Rb2Y2S3O (Pm)

This crystal was modelled from KYS2 (R-3m) by replacing 25% of the S by O in an ordered pattern, then replacing K by Rb.

We optimised the atoms and lattice with plane-wave r2SCAN in VASP, keeping the symmetry. We then ran the hybrid PBE0@PBE (GPAW) on the result. For comparison we relaxed it with PBEsol (VASP) and the machine-learned potential MACE-MPA-0.

Computing times, on virtual CPUs of a shared server
Method | k-points | One run
r2SCAN (VASP) | 7×4×4 | not given
PBEsol (VASP) | 7×4×4 | not given
MS2 (VASP) | 7×4×4 | not given
PBE0@PBE (GPAW) | 4×2×2 | 2.3 min on 4 CPUs
MACE-MPA-0 | n/a | under 1 s on 1 CPU
One run is the wall time to compute the 8-atom cell from scratch, at fixed geometry with those k-points, plus any analysis of its bands, orbitals and charges, which differs between methods.

The formation energy's elemental references include the S8 molecule.

Property | Method and value
Band gap (eV) | r2SCAN gives 2.67, PBE0@PBE gives 4.05, PBEsol gives 2.12
Formation energy (eV/atom) | r2SCAN gives −2.320, PBEsol gives −2.081, MACE-MPA-0 gives −2.046
Volume per atom (Å³) | r2SCAN gives 25.27, PBEsol gives 24.50, MACE-MPA-0 gives 25.66
Bulk modulus (GPa) | MACE-MPA-0 gives 39
Harmonic-mean hole mass (m_e) | PBEsol gives 0.63

In r2SCAN the gap is nearly direct; the valence edge is mainly S p; the conduction edge is mainly Y d.

At 0 K, MACE-MPA-0 finds no imaginary vibration in a supercell of 32 atoms.

The crystal is monoclinic (Pm). Its primitive cell in fractional coordinates:
a, b, c = 3.907, 6.777, 7.979 Å; α, β, γ = 106.9°, 90°, 90°
O 0 0.2845 0.8744
S 0.5 0.7618 0.7883
S 0 0.7335 0.1873
S 0.5 0.2282 0.1973
Rb 0.5 0.0035 0.494
Rb 0 0.4966 0.4888
Y 0 0.0163 0.9855
Y 0.5 0.4757 0.9843